Computed properties of Rb2Hg4ScAlTe8 (P222)

This crystal was built from RbHg2InTe4 (I222) by replacing In by Sc, then replacing 50% of the Sc by Al in an ordered pattern.

We optimised the atoms and lattice with plane-wave HSE06 in VASP, keeping the symmetry. For comparison we relaxed it with r2SCAN (VASP) and the machine-learned potential MACE-MPA-0.

Computing times, on virtual CPUs of a shared Intel Xeon server
Method | k-points | One run
HSE06 (VASP) | 2×2×2 | 10 min on 16 CPUs
r2SCAN (VASP) | 4×3×3 | 5 min on 4 CPUs
DD-RSH-CAM (VASP) | 2×2×2 | 7 min on 16 CPUs
MACE-MPA-0 | n/a | under 1 s on 1 CPU
One run is the wall time to compute the 16-atom cell from scratch, at fixed geometry with those k-points, plus any analysis of its bands, orbitals and charges, which differs between methods. One run of DD-RSH-CAM (VASP) leaves out the run for its permittivity. Semilocal runs correct the energies, forces and stresses of HSE06 (VASP) for a coarse k-mesh, and a single run's time leaves them out.

Spin-orbit coupling is left out of the properties listed below, though the crystal holds Hg and Te. The HSE06 k-mesh is coarse, which can put its gap about 0.05 eV off.

Orthorhombic, P222 (No. 16), with a = 7.248 Å, b = 9.083 Å, c = 9.707 Å
Rb 1a (0, 0, 0), 1h (1/2, 1/2, 1/2)
Al 1d (0, 0, 1/2)
Sc 1e (1/2, 1/2, 0)
Te 4u (0.205, 0.174, 0.345), 4u (0.286, 0.684, 0.167)
Hg 2s (0, 1/2, 0.172), 2r (1/2, 0, 0.333)

At 0 K, MACE-MPA-0 finds no imaginary vibration in a supercell of 32 atoms.

Band gap (eV): HSE06 gives 1.93, r2SCAN gives 1.39
Formation energy (eV/atom): HSE06 gives −0.667, r2SCAN gives −0.658, MACE-MPA-0 gives −0.571
Volume per atom (Å³): HSE06 gives 39.94, r2SCAN gives 39.10, MACE-MPA-0 gives 41.44
Bulk modulus (GPa): MACE-MPA-0 gives 12
Harmonic-mean electron mass (m_e): r2SCAN gives 0.336

In HSE06 the gap is direct in this ordered cell; the valence edge is mainly Te p; the conduction edge is mainly Te p, Sc d and Hg s. vdW-DF2 typically makes a semiconductor's gap 1.0 eV too narrow. VdW-DF2 in the program VASP disagrees on the band gap, giving 0.61 eV. mBJ in the program VASP has no result, as it failed a test of convergence.